Magnetic moments of K2NaGdCl6 (Fm-3m)

The starting structure is Materials Project mp-1111234.

Method
VASP relaxed the atoms and the lattice in PBE+U, with PBE PAW potentials (Na_pv, Cl, K_sv, Gd), a 520 eV cutoff, Gaussian smearing of 0.05 eV, U = 6 eV on Gd f and 4×4×4 k-points along the computed cell's own vectors. The spins are collinear and spin–orbit coupling is left out, so no moment has an orbital part. An atom's moment is the part within a sphere round it, so the atoms' moments needn't add up to the cell's. In a test, a search of spin orders like the one below ended with antiparallel spins for three in four known antiferromagnets, and with parallel ones for seven in eight ferromagnets.

Computing times, on virtual CPUs of a shared server
Method | k-points | Work | Runs | Total CPU time
PBE+U (VASP) | 4×4×4 | 1 cell of 10 atoms, relaxed | 6 | 6.1 h
A total includes any relaxation, mostly from another method's geometry, and further runs for band edges, spin states, other properties or references, whose cells and meshes can differ.

A machine-learned potential finds that the relaxed structure, once disturbed, distorts and gains about 46 meV per atom or more. The PBE+U formation energy is against the pure elements, each relaxed by the same method. It includes the fitted corrections of Wang et al. (2021) that the Materials Project uses: −0.614 eV for each Cl. In a test on known compounds, such values lay typically 0.05 eV per atom from measured enthalpies, and over 0.18 in one case of ten. It doesn't show whether the crystal is stable against other compounds.

Structure
The crystal is cubic (Fm-3m). Its 10-atom cell in fractional coordinates:
a, b, c = 7.628, 7.628, 7.628 Å; α, β, γ = 60°, 60°, 60°
Na 0.5 0.5 0.5
Cl 0.7533 0.2467 0.2467
Cl 0.2467 0.2467 0.7533
Cl 0.2467 0.7533 0.7533
Cl 0.2467 0.7533 0.2467
Cl 0.7533 0.2467 0.7533
Cl 0.7533 0.7533 0.2467
K 0.75 0.75 0.75
K 0.25 0.25 0.25
Gd 0 0 0

Spin moments in μB, in the same order of atoms:
PBE+U: 0.00 −0.01 −0.01 −0.01 −0.01 −0.01 −0.01 0.00 0.00 6.85

Results
Net spin moment of the 10-atom cell: PBE+U gives 7.00 μB
Formation energy: PBE+U gives −2.445 eV/atom
Volume: PBE+U gives 31.39 Å³ per atom

In PBE+U the state given has parallel spins, and a gap at the computed k-points. Its spins started with sizes of 7 μB on Gd. The crystal was first relaxed from a start with parallel spins, and two other patterns of signs were then tried at that geometry. The first state is the one given. The nearest other had antiparallel spins that cancel, and lay within 1 meV per atom of Gd of it, above or below. So small a difference leaves the true order open. The relaxation kept the symmetry of the atoms and their starting spins. Any distortions of under 0.02 Å were then averaged out.